Relaxed structures: GaBiS2

In GaBiS2, a fraction x of the Bi atoms was replaced by Sb. Every composition used one cell of 8 atoms with 2 of these sites, and the atoms and the lattice relaxed.

GaBiS2 (P2/c), relaxed in BEEF-vdW (VASP):
{"group": "P2/c", "cell": {"a": 8.561, "b": 3.614, "c": 6.267, "beta": 103.89}, "sites": [["Bi", "2e", 0, 0.2115, 0.25], ["Ga", "2f", 0.5, 0.2478, 0.75], ["S", "4g", 0.3384, 0.2476, 0.3634]]}

GaBiS2 (P2/c), relaxed in HSEsol (our DFT code):
{"group": "P2/c", "cell": {"a": 8.384, "b": 3.514, "c": 6.12, "beta": 103.57}, "sites": [["Bi", "2e", 0, 0.2083, 0.25], ["Ga", "2f", 0.5, 0.2485, 0.75], ["S", "4g", 0.3376, 0.2474, 0.3645]]}

GaBiS2 (P2/c), relaxed in HSE06 (our DFT code):
{"group": "P2/c", "cell": {"a": 8.449, "b": 3.55, "c": 6.183, "beta": 103.79}, "sites": [["Bi", "2e", 0, 0.2056, 0.25], ["Ga", "2f", 0.5, 0.2482, 0.75], ["S", "4g", 0.3381, 0.2471, 0.364]]}

GaBiS2 (P2/c), relaxed in LDA (CP2K):
{"group": "P2/c", "cell": {"a": 8.382, "b": 3.518, "c": 6.091, "beta": 103.67}, "sites": [["Bi", "2e", 0, 0.2134, 0.25], ["Ga", "2f", 0.5, 0.2488, 0.75], ["S", "4g", 0.3377, 0.2476, 0.3636]]}

Ga2BiSbS4 (P2), unstable to distortion according to a learned potential, relaxed in PBEsol (our DFT code):
{"group": "P2", "cell": {"a": 6.088, "b": 3.524, "c": 8.348, "beta": 103.6}, "sites": [["Bi", "1c", 0.5, 0.1933, 0], ["Ga", "1b", 0, 0.2513, 0.5], ["Ga", "1d", 0.5, 0.7546, 0.5], ["S", "2e", 0.1118, 0.7561, 0.3323], ["S", "2e", 0.3856, 0.2497, 0.6629], ["Sb", "1a", 0, 0.7893, 0]]}

Ga2BiSbS4 (P2), unstable to distortion according to a learned potential, relaxed in BEEF-vdW (VASP):
{"group": "P2", "cell": {"a": 6.222, "b": 3.6, "c": 8.488, "beta": 104.05}, "sites": [["Bi", "1c", 0.5, 0.1919, 0], ["Ga", "1b", 0, 0.2492, 0.5], ["Ga", "1d", 0.5, 0.7554, 0.5], ["S", "2e", 0.111, 0.7559, 0.3336], ["S", "2e", 0.3864, 0.2492, 0.6616], ["Sb", "1a", 0, 0.7934, 0]]}

Ga2BiSbS4 (P2), unstable to distortion according to a learned potential, relaxed in HSEsol (our DFT code):
{"group": "P2", "cell": {"a": 6.093, "b": 3.493, "c": 8.307, "beta": 103.46}, "sites": [["Bi", "1c", 0.5, 0.1873, 0], ["Ga", "1b", 0, 0.2524, 0.5], ["Ga", "1d", 0.5, 0.7549, 0.5], ["S", "2e", 0.1134, 0.7573, 0.3331], ["S", "2e", 0.3841, 0.2497, 0.6625], ["Sb", "1a", 0, 0.7914, 0]]}

Ga2BiSbS4 (P2), unstable to distortion according to a learned potential, relaxed in HSE06 (our DFT code):
{"group": "P2", "cell": {"a": 6.154, "b": 3.532, "c": 8.376, "beta": 103.79}, "sites": [["Bi", "1c", 0.5, 0.1862, 0], ["Ga", "1b", 0, 0.2516, 0.5], ["Ga", "1d", 0.5, 0.7554, 0.5], ["S", "2e", 0.1123, 0.7574, 0.3337], ["S", "2e", 0.3852, 0.2495, 0.662], ["Sb", "1a", 0, 0.793, 0]]}

Ga2BiSbS4 (P2), unstable to distortion according to a learned potential, relaxed in LDA (CP2K):
{"group": "P2", "cell": {"a": 6.06, "b": 3.503, "c": 8.309, "beta": 103.51}, "sites": [["Bi", "1c", 0.5, 0.1944, 0], ["Ga", "1b", 0, 0.2507, 0.5], ["Ga", "1d", 0.5, 0.7535, 0.5], ["S", "2e", 0.1124, 0.7557, 0.3333], ["S", "2e", 0.3851, 0.2487, 0.6623], ["Sb", "1a", 0, 0.7926, 0]]}

GaSbS2 (P2/c), unstable to distortion according to a learned potential, relaxed in PBEsol (our DFT code):
{"group": "P2/c", "cell": {"a": 8.273, "b": 3.5, "c": 6.07, "beta": 103.67}, "sites": [["Ga", "2f", 0.5, 0.2487, 0.75], ["S", "4g", 0.3322, 0.2446, 0.3624], ["Sb", "2e", 0, 0.186, 0.25]]}

GaSbS2 (P2/c), unstable to distortion according to a learned potential, relaxed in BEEF-vdW (VASP):
{"group": "P2/c", "cell": {"a": 8.405, "b": 3.575, "c": 6.205, "beta": 104.14}, "sites": [["Ga", "2f", 0.5, 0.2463, 0.75], ["S", "4g", 0.3335, 0.2446, 0.3616], ["Sb", "2e", 0, 0.1806, 0.25]]}

GaSbS2 (P2/c), unstable to distortion according to a learned potential, relaxed in HSEsol (our DFT code):
{"group": "P2/c", "cell": {"a": 8.216, "b": 3.463, "c": 6.08, "beta": 103.07}, "sites": [["Ga", "2f", 0.5, 0.2493, 0.75], ["S", "4g", 0.3329, 0.2439, 0.3659], ["Sb", "2e", 0, 0.1821, 0.25]]}

GaSbS2 (P2/c), unstable to distortion according to a learned potential, relaxed in HSE06 (our DFT code):
{"group": "P2/c", "cell": {"a": 8.291, "b": 3.502, "c": 6.14, "beta": 103.57}, "sites": [["Ga", "2f", 0.5, 0.2486, 0.75], ["S", "4g", 0.3334, 0.2438, 0.3641], ["Sb", "2e", 0, 0.1821, 0.25]]}

GaSbS2 (P2/c), unstable to distortion according to a learned potential, relaxed in LDA (CP2K):
{"group": "P2/c", "cell": {"a": 8.233, "b": 3.482, "c": 6.042, "beta": 103.34}, "sites": [["Ga", "2f", 0.5, 0.2488, 0.75], ["S", "4g", 0.3333, 0.2447, 0.364], ["Sb", "2e", 0, 0.1858, 0.25]]}
